Relaxed structures: W2B

One point defect at a time was put into strained W2B: W vacancy; H interstitial; N interstitial. The perfect cell has 24 atoms. Its lattice was held, and the atoms relaxed.

A neutral H interstitial in W2B (I4/mcm), under -2% of biaxial strain in the (001) plane, 24-atom cell, relaxed in PBE:
{"group": "I-4m2", "cell": {"a": 7.736, "c": 9.763}, "sites": [["B", "8g", 0.2499, 0.2499, 0.5], ["B", "8h", 0.2492, 0.2508, 0.25], ["H", "2a", 0, 0, 0], ["W", "8i", 0, 0.1706, 0.3752], ["W", "8i", 0, 0.1749, 0.8713], ["W", "8i", 0, 0.3296, 0.6248], ["W", "8i", 0, 0.3311, 0.125]]}

A neutral N interstitial in W2B (I4/mcm), under -2% of biaxial strain in the (001) plane, 24-atom cell, relaxed in PBE:
{"group": "I4/m", "cell": {"a": 7.736, "c": 9.763}, "sites": [["B", "4e", 0, 0, 0.1521], ["B", "4e", 0, 0, 0.3814], ["B", "8g", 0, 0.5, 0.1289], ["N", "2a", 0, 0, 0], ["W", "8h", 0.0759, 0.2583, 0], ["W", "8h", 0.0832, 0.2519, 0.5], ["W", "16i", 0.0797, 0.7494, 0.2546]]}
